Bi4Te3SeS2 (Cm)

This crystal was built from Bi2Te2S (R-3m) by replacing 25% of the Te by Se in an ordered pattern.

The geometry is from HSE06+D3 (VASP, 450 eV cutoff) under symmetry constraints. Values from r2SCAN+D3(BJ) (VASP) and the machine-learned potential PET-MAD-S 1.6+D3(BJ) follow a separate relaxation.

Computing times, on virtual CPUs of a shared Intel Xeon server
Method | k-points | One run
HSE06+D3 (VASP) | 4×2×4 | 11 min on 16 CPUs
r2SCAN+D3(BJ) (VASP) | 6×3×6 | 5.3 min on 2 CPUs
SCAN+rVV10 (VASP) | 6×3×6 | 6.4 min on 2 CPUs
Hartree-Fock (VASP) | 3×2×3 | 7.5 min on 8 CPUs
PET-MAD-S 1.6+D3(BJ) | n/a | under 1 s on 1 CPU
One run is the wall time to compute the 10-atom cell from scratch, at fixed geometry with those k-points, plus any analysis of its bands, orbitals and charges, which differs between methods. Semilocal runs correct the energies, forces and stresses of HSE06+D3 (VASP) for a coarse k-mesh, and a single run's time leaves them out.

Spin-orbit coupling is left out of the properties listed below, though the crystal holds Bi and Te. The formation energy's elemental references include the S8 molecule. HSE06+D3 (VASP): In tests on layered crystals, this functional mostly had a layer's own lattice within 1%, but put the layers 2 to 3% too far apart. The HSE06+D3 k-mesh is coarse, which can put its gap about 0.05 eV off.

The crystal is monoclinic (Cm). Its primitive cell in POSCAR format:
Bi4Te3SeS2
1.0
2.1001 3.6374 0
-6.2956 3.6348 -0.006
2.1063 1.2089 10.0718
S Se Te Bi
2 1 3 4
Direct
0.0011 0.9999 0.9979
0.5023 0.4986 0.9955
0.6637 0.1108 0.6726
0.1766 0.6079 0.6468
0.8259 0.3901 0.3481
0.3256 0.8938 0.3488
0.9134 0.6957 0.1731
0.4148 0.1956 0.1705
0.5888 0.8078 0.8224
0.0878 0.2997 0.8244

Band gap (eV): HSE06+D3 gives 0.73, r2SCAN+D3(BJ) gives 0.54
Formation energy (eV/atom): r2SCAN+D3(BJ) gives −0.379, PET-MAD-S 1.6+D3(BJ) gives −0.406
Volume per atom (Å³): HSE06+D3 gives 30.75, r2SCAN+D3(BJ) gives 30.93, PET-MAD-S 1.6+D3(BJ) gives 30.55
Bulk modulus (GPa): PET-MAD-S 1.6+D3(BJ) gives 33

In HSE06+D3 the gap is direct in this ordered cell. Hartree-Fock typically makes a semiconductor's gap 5.9 eV too wide. Hartree-Fock in the program VASP disagrees on the band gap, giving 5.21 eV. Rev-vdW-DF2 in the program VASP disagrees on the band gap, giving 0.16 eV.

At 0 K, PET-MAD-S 1.6+D3(BJ) finds no imaginary vibration in a supercell of 80 atoms.